Orthorhombic HfZr2AlN from first principles

This crystal was derived from Hf3AlN (Cmcm) by replacing 66.7% of the Hf by Zr in an ordered pattern.

We optimised the atoms and lattice with plane-wave r2SCAN in our DFT code, keeping the symmetry. For comparison we relaxed it with the hybrid HSE06 (our DFT code) and PBEsol (our DFT code).

Computing times, on virtual CPUs of a shared AMD EPYC server
Method | k-points | One run
r2SCAN (our DFT code) | 10×10×4 | 1.9 min on 1 CPU
r2SCAN (VASP) | 10×10×4 | not given
PBEsol (our DFT code) | 10×10×4 | 78 s on 1 CPU
MS-PBEl (VASP) | 10×10×4 | not given
r2SCAN+D3(BJ)-ATM (our DFT code) | 10×10×4 | 74 s on 1 CPU
HSE06 (our DFT code) | 10×10×4 | 51 s on 12 CPUs
HISS (our DFT code) | 10×10×4 | 57 s on 12 CPUs
One run is the wall time to compute the 10-atom cell from scratch, at fixed geometry with those k-points, plus any analysis of its bands, orbitals and charges, which differs between methods.

HSE06 tends to make a metal's bands too wide and its moments too large, so a GGA is often nearer to measurement. The density of states is a broadened average over interpolated bands, and can be 20% or more from the value at the Fermi level itself.

{"space_group": "Cmcm (No. 63)", "abc_angstrom": [3.354, 11.556, 8.886], "angles": [90, 90, 90], "sites": [["N", "4a", 0, 0, 0], ["Al", "4c", 0, 0.2549, 0.25], ["Hf", "4c", 0, 0.045, 0.75], ["Zr", "8f", 0, 0.6267, 0.0443]]}

Formation energy (eV/atom): r2SCAN gives −1.084, HSE06 gives −1.064, PBEsol gives −1.054
Volume per atom (Å³): r2SCAN gives 17.22, HSE06 gives 17.13, PBEsol gives 16.86
Bulk modulus (GPa): r2SCAN gives 150, PBEsol gives 149
Density of states within 0.4 eV of E_F (states/eV per atom): r2SCAN gives 0.52, HSE06 gives 0.39, PBEsol gives 0.58
Shear modulus (GPa): r2SCAN gives 99, PBEsol gives 95
Debye temperature from elasticity (K): r2SCAN gives 456, PBEsol gives 447

It has no band gap in r2SCAN, and the states at the Fermi level are mainly Zr d and Hf d. It has none in HSE06 or HISS either.

At 0 K, PBEsol finds no imaginary vibration at the zone centre. Its r2SCAN energy of mixing from Hf3AlN and Zr3AlN in the Cmcm structure is +3 meV/atom.